Relaxed structures: InSb

In InSb, every In atom was replaced by Al or Ga. Each began in the structure of InSb, and the atoms and the lattice relaxed within its symmetry.

GaSb (F-43m), held on the lattice of InSb, relaxed in LDA (VASP):
{"group": "F-43m", "cell": {"a": 6.461}, "sites": [["Ga", "4a", 0, 0, 0], ["Sb", "4d", 0.25, 0.25, 0.75]]}
